Relaxed structures: MgSiN2

Films of MgSiN2 with (10-10) faces were cut to different thicknesses. Each has the bulk's composition, and bare surfaces. The in-plane lattice was held at the bulk's, and all atoms relaxed.

The (10-10) surface of MgSiN2 (R-3m), 4.1 Å film, relaxed in PBEsol (VASP):
20
Lattice="14.5729 0 0 0 2.8313 0 0 0 16.2691" pbc="T T F"
Mg 5.825 1.416 6.051
N 7.749 1.416 6.265
Mg 9.158 0 6.35
N 3.836 1.416 6.668
Si 12.333 1.416 6.76
N 10.695 1.416 7.052
N 13.284 0 7.181
Si 4.202 0 7.603
N 5.981 0 7.754
Mg 0 1.416 8.135
Si 7.286 1.416 8.135
N 8.592 0 8.515
Si 10.371 0 8.666
N 1.289 0 9.088
N 3.878 1.416 9.218
Si 2.24 1.416 9.509
N 10.737 1.416 9.601
Mg 5.415 0 9.919
N 6.824 1.416 10.004
Mg 8.748 1.416 10.218

The (10-10) surface of MgSiN2 (R-3m), 4.9 Å film, relaxed in PBEsol (VASP):
24
Lattice="14.5729 0 0 0 2.8313 0 0 0 17.0864" pbc="T T F"
N 12.956 0 4.787
Si 12.092 1.416 5.235
Mg 0.045 1.416 5.634
N 1.193 0 6.378
N 10.931 1.416 6.423
Si 2.73 0 6.913
Mg 9.487 0 7.301
N 3.571 1.416 7.302
N 13.254 1.416 7.537
Si 12.051 0 7.668
N 8.382 1.416 8.127
Mg 0.064 0 8.169
Mg 4.794 1.416 8.917
N 11.049 0 8.959
Si 7.38 1.416 9.418
N 6.177 0 9.549
N 1.286 0 9.784
Mg 9.944 1.416 9.785
Si 2.127 1.416 10.173
N 8.499 0 10.663
N 3.664 1.416 10.709
Mg 4.813 0 11.453
Si 7.339 0 11.851
N 6.475 1.416 12.3

The (10-10) surface of MgSiN2 (R-3m), 5.7 Å film, relaxed in PBEsol (VASP):
28
Lattice="14.5729 0 0 0 2.8313 0 0 0 17.9036" pbc="T T F"
N 8.611 1.416 6.196
Mg 5.05 1.416 6.441
Si 12.498 1.416 6.684
Mg 9.928 0 6.818
N 1.693 1.416 6.813
N 6.258 0 7.127
N 13.334 0 7.481
Si 7.465 1.416 7.49
Si 2.393 0 7.628
N 3.654 1.416 7.915
N 11.196 1.416 8.043
Mg 0.167 1.416 8.327
N 8.189 0 8.647
Mg 4.858 0 8.952
Si 12.144 0 8.952
N 1.526 0 9.256
Mg 9.549 1.416 9.577
N 13.092 1.416 9.861
N 6.062 1.416 9.988
Si 7.322 0 10.275
N 10.955 0 10.422
Si 2.25 1.416 10.414
N 3.457 0 10.776
Mg 14.36 0 11.085
N 8.022 1.416 11.09
Si 11.79 1.416 11.22
Mg 4.666 1.416 11.463
N 1.104 1.416 11.707

The (10-10) surface of MgSiN2 (R-3m), 6.5 Å film, relaxed in PBEsol (VASP):
32
Lattice="14.5729 0 0 0 2.8313 0 0 0 18.7209" pbc="T T F"
Si 13.163 1.416 6.017
N 8.552 1.416 6.222
Mg 4.543 1.416 6.497
Mg 9.969 0 6.654
N 5.891 0 7.024
N 13.869 0 6.954
N 11.652 1.416 6.983
N 2.663 1.416 7.274
Si 7.212 1.416 7.306
Mg 0.561 1.416 8.016
Si 12.303 0 8.145
N 7.914 0 8.338
Si 2.947 0 8.397
N 10.773 0 9.245
N 13.07 1.416 9.23
Mg 5.506 0 9.363
Mg 9.067 1.416 9.358
N 1.503 0 9.491
N 3.8 1.416 9.475
Si 11.626 1.416 10.324
N 6.659 1.416 10.383
Si 2.27 1.416 10.576
Mg 14.012 0 10.705
Si 7.361 0 11.415
N 11.909 0 11.447
N 2.921 0 11.738
N 8.682 1.416 11.697
N 0.704 1.416 11.767
Mg 4.604 1.416 12.067
Mg 10.03 0 12.224
N 6.021 0 12.499
Si 1.41 0 12.704
